Computed properties of Mg2Zr5ScRu4 (I4/mmm)

Mg2Zr5ScRu4 was modelled from MgSc3Ru2 (P4/mmm) by replacing 83.3% of the Sc by Zr in an ordered pattern.

How was it computed?
We optimised the atoms and lattice with plane-wave r2SCAN in VASP, keeping the symmetry. For comparison we relaxed it with PBEsol (Quantum ESPRESSO) and the machine-learned potential PET-MAD-S 1.6.

Computing times, on virtual CPUs of a shared Intel Xeon server
Method | k-points | One run
r2SCAN (VASP) | 7×7×7 | not given
PBEsol (Quantum ESPRESSO) | 7×7×7 | 3.6 min on 8 CPUs
rMS-RPBEl (VASP) | 7×7×7 | not given
PET-MAD-S 1.6 | n/a | under 1 s on 1 CPU
One run is the wall time to compute the 12-atom cell from scratch, at fixed geometry with those k-points, plus any analysis of its bands, orbitals and charges, which differs between methods.

The density of states is a broadened average over interpolated bands, and can be 20% or more from the value at the Fermi level itself.

Where are the atoms?
The crystal is tetragonal (I4/mmm). Its primitive cell in extended XYZ format, in Å:
12
Lattice="-3.2959 3.2959 0 -3.2959 -3.2959 0 3.2959 0 10.2865" pbc="T T T"
Mg -1.648 -1.648 5.143
Mg -1.648 1.648 5.143
Sc 0 0 0
Zr -3.296 0 0
Zr 0 0 3.184
Zr -3.296 0 3.193
Zr 0 0 7.094
Zr -3.296 0 7.102
Ru -1.648 -1.648 1.657
Ru -1.648 1.648 1.657
Ru -1.648 -1.648 8.629
Ru -1.648 1.648 8.629

What does the calculation predict?
Method | Formation energy (eV/atom) | Volume per atom (Å³) | Bulk modulus (GPa) | Density of states within 0.4 eV of E_F (states/eV per atom)
r2SCAN | −0.453 | 18.62 | n/a | 0.54
PBEsol | −0.379 | 18.12 | n/a | 0.64
PET-MAD-S 1.6 | −0.439 | 18.97 | 93 | n/a

It has no band gap in r2SCAN, and the states at the Fermi level are mainly Zr d and Ru d.

What is known of its stability?
At 0 K, PET-MAD-S 1.6 finds no imaginary vibration in a supercell of 48 atoms.